Relaxed structures: CdVO2S

In CdVO2S, every Cd atom was replaced by Mg, Cu or Zn. Each began in the structure of CdVO2S, and the atoms and the lattice relaxed within its symmetry.

CdVO2S (P4/mmm), spin-polarized, unstable to distortion according to a learned potential, relaxed in PBE (VASP):
{"group": "P4/mmm", "cell": {"a": 3.729, "c": 5.152}, "sites": [["Cd", "1a", 0, 0, 0], ["O", "2e", 0, 0.5, 0.5], ["S", "1c", 0.5, 0.5, 0], ["V", "1d", 0.5, 0.5, 0.5]]}

CuVO2S (P4/mmm), held on the lattice of CdVO2S, relaxed in PBE (VASP):
{"group": "P4/mmm", "cell": {"a": 3.729, "c": 5.152}, "sites": [["Cu", "1a", 0, 0, 0], ["O", "2e", 0, 0.5, 0.5], ["S", "1c", 0.5, 0.5, 0], ["V", "1d", 0.5, 0.5, 0.5]]}
